Relaxed structures: ZrAl

A uniaxial stress strained ZrAl along [001]. Positive strain is tensile. The atoms and the rest of the lattice relaxed, so that the only stress is the imposed one.

ZrAl (P4/mmm), relaxed in LDA (VASP):
{"group": "P4/mmm", "cell": {"a": 2.993, "c": 4.103}, "sites": [["Al", "1a", 0, 0, 0], ["Zr", "1d", 0.5, 0.5, 0.5]]}

ZrAl (P4/mmm), relaxed in revTPSS (VASP):
{"group": "P4/mmm", "cell": {"a": 3.028, "c": 4.131}, "sites": [["Al", "1a", 0, 0, 0], ["Zr", "1d", 0.5, 0.5, 0.5]]}

ZrAl (P4/mmm), relaxed in vdW-DF-C09 (SIESTA):
{"group": "P4/mmm", "cell": {"a": 3.021, "c": 4.163}, "sites": [["Al", "1a", 0, 0, 0], ["Zr", "1d", 0.5, 0.5, 0.5]]}

ZrAl (P4/mmm), -1.6% uniaxial strain along [001], relaxed in r2SCAN (VASP):
{"group": "P4/mmm", "cell": {"a": 3.053, "c": 4.098}, "sites": [["Al", "1a", 0, 0, 0], ["Zr", "1d", 0.5, 0.5, 0.5]]}

ZrAl (P4/mmm), -1.6% uniaxial strain along [001], relaxed in PBEsol (Quantum ESPRESSO):
{"group": "P4/mmm", "cell": {"a": 3.029, "c": 4.061}, "sites": [["Al", "1a", 0, 0, 0], ["Zr", "1d", 0.5, 0.5, 0.5]]}

ZrAl (P4/mmm), -1.6% uniaxial strain along [001], relaxed in LDA (VASP):
{"group": "P4/mmm", "cell": {"a": 3.008, "c": 4.037}, "sites": [["Al", "1a", 0, 0, 0], ["Zr", "1d", 0.5, 0.5, 0.5]]}

ZrAl (P4/mmm), -1.6% uniaxial strain along [001], relaxed in revTPSS (VASP):
{"group": "P4/mmm", "cell": {"a": 3.043, "c": 4.066}, "sites": [["Al", "1a", 0, 0, 0], ["Zr", "1d", 0.5, 0.5, 0.5]]}

ZrAl (P4/mmm), -1.6% uniaxial strain along [001], relaxed in vdW-DF-C09 (SIESTA):
{"group": "P4/mmm", "cell": {"a": 3.037, "c": 4.095}, "sites": [["Al", "1a", 0, 0, 0], ["Zr", "1d", 0.5, 0.5, 0.5]]}

ZrAl (P4/mmm), -0.8% uniaxial strain along [001], relaxed in r2SCAN (VASP):
{"group": "P4/mmm", "cell": {"a": 3.045, "c": 4.131}, "sites": [["Al", "1a", 0, 0, 0], ["Zr", "1d", 0.5, 0.5, 0.5]]}

ZrAl (P4/mmm), -0.8% uniaxial strain along [001], relaxed in PBEsol (Quantum ESPRESSO):
{"group": "P4/mmm", "cell": {"a": 3.021, "c": 4.095}, "sites": [["Al", "1a", 0, 0, 0], ["Zr", "1d", 0.5, 0.5, 0.5]]}

ZrAl (P4/mmm), -0.8% uniaxial strain along [001], relaxed in LDA (VASP):
{"group": "P4/mmm", "cell": {"a": 3.0, "c": 4.07}, "sites": [["Al", "1a", 0, 0, 0], ["Zr", "1d", 0.5, 0.5, 0.5]]}

ZrAl (P4/mmm), -0.8% uniaxial strain along [001], relaxed in revTPSS (VASP):
{"group": "P4/mmm", "cell": {"a": 3.035, "c": 4.099}, "sites": [["Al", "1a", 0, 0, 0], ["Zr", "1d", 0.5, 0.5, 0.5]]}

ZrAl (P4/mmm), -0.8% uniaxial strain along [001], relaxed in vdW-DF-C09 (SIESTA):
{"group": "P4/mmm", "cell": {"a": 3.029, "c": 4.129}, "sites": [["Al", "1a", 0, 0, 0], ["Zr", "1d", 0.5, 0.5, 0.5]]}

ZrAl (P4/mmm), +0.8% uniaxial strain along [001], relaxed in r2SCAN (VASP):
{"group": "P4/mmm", "cell": {"a": 3.03, "c": 4.198}, "sites": [["Al", "1a", 0, 0, 0], ["Zr", "1d", 0.5, 0.5, 0.5]]}

ZrAl (P4/mmm), +0.8% uniaxial strain along [001], relaxed in PBEsol (Quantum ESPRESSO):
{"group": "P4/mmm", "cell": {"a": 3.005, "c": 4.161}, "sites": [["Al", "1a", 0, 0, 0], ["Zr", "1d", 0.5, 0.5, 0.5]]}

ZrAl (P4/mmm), +0.8% uniaxial strain along [001], relaxed in LDA (VASP):
{"group": "P4/mmm", "cell": {"a": 2.985, "c": 4.136}, "sites": [["Al", "1a", 0, 0, 0], ["Zr", "1d", 0.5, 0.5, 0.5]]}

ZrAl (P4/mmm), +0.8% uniaxial strain along [001], relaxed in revTPSS (VASP):
{"group": "P4/mmm", "cell": {"a": 3.02, "c": 4.165}, "sites": [["Al", "1a", 0, 0, 0], ["Zr", "1d", 0.5, 0.5, 0.5]]}

ZrAl (P4/mmm), +0.8% uniaxial strain along [001], relaxed in vdW-DF-C09 (SIESTA):
{"group": "P4/mmm", "cell": {"a": 3.014, "c": 4.195}, "sites": [["Al", "1a", 0, 0, 0], ["Zr", "1d", 0.5, 0.5, 0.5]]}

ZrAl (P4/mmm), +1.6% uniaxial strain along [001], relaxed in r2SCAN (VASP):
{"group": "P4/mmm", "cell": {"a": 3.022, "c": 4.231}, "sites": [["Al", "1a", 0, 0, 0], ["Zr", "1d", 0.5, 0.5, 0.5]]}

ZrAl (P4/mmm), +1.6% uniaxial strain along [001], relaxed in PBEsol (Quantum ESPRESSO):
{"group": "P4/mmm", "cell": {"a": 2.997, "c": 4.194}, "sites": [["Al", "1a", 0, 0, 0], ["Zr", "1d", 0.5, 0.5, 0.5]]}

ZrAl (P4/mmm), +1.6% uniaxial strain along [001], relaxed in LDA (VASP):
{"group": "P4/mmm", "cell": {"a": 2.977, "c": 4.168}, "sites": [["Al", "1a", 0, 0, 0], ["Zr", "1d", 0.5, 0.5, 0.5]]}

ZrAl (P4/mmm), +1.6% uniaxial strain along [001], relaxed in revTPSS (VASP):
{"group": "P4/mmm", "cell": {"a": 3.012, "c": 4.198}, "sites": [["Al", "1a", 0, 0, 0], ["Zr", "1d", 0.5, 0.5, 0.5]]}

ZrAl (P4/mmm), +1.6% uniaxial strain along [001], relaxed in vdW-DF-C09 (SIESTA):
{"group": "P4/mmm", "cell": {"a": 3.006, "c": 4.229}, "sites": [["Al", "1a", 0, 0, 0], ["Zr", "1d", 0.5, 0.5, 0.5]]}

ZrAl (P4/mmm), +1.6% uniaxial strain along [001], other dimensions held, relaxed in r2SCAN (VASP):
{"group": "P4/mmm", "cell": {"a": 3.038, "c": 4.231}, "sites": [["Al", "1a", 0, 0, 0], ["Zr", "1d", 0.5, 0.5, 0.5]]}

ZrAl (P4/mmm), +1.6% uniaxial strain along [001], other dimensions held, relaxed in PBEsol (Quantum ESPRESSO):
{"group": "P4/mmm", "cell": {"a": 3.013, "c": 4.194}, "sites": [["Al", "1a", 0, 0, 0], ["Zr", "1d", 0.5, 0.5, 0.5]]}

ZrAl (P4/mmm), +1.6% uniaxial strain along [001], other dimensions held, relaxed in LDA (VASP):
{"group": "P4/mmm", "cell": {"a": 2.993, "c": 4.168}, "sites": [["Al", "1a", 0, 0, 0], ["Zr", "1d", 0.5, 0.5, 0.5]]}

ZrAl (P4/mmm), +1.6% uniaxial strain along [001], other dimensions held, relaxed in revTPSS (VASP):
{"group": "P4/mmm", "cell": {"a": 3.027, "c": 4.198}, "sites": [["Al", "1a", 0, 0, 0], ["Zr", "1d", 0.5, 0.5, 0.5]]}

ZrAl (P4/mmm), +1.6% uniaxial strain along [001], other dimensions held, relaxed in vdW-DF-C09 (SIESTA):
{"group": "P4/mmm", "cell": {"a": 3.022, "c": 4.229}, "sites": [["Al", "1a", 0, 0, 0], ["Zr", "1d", 0.5, 0.5, 0.5]]}
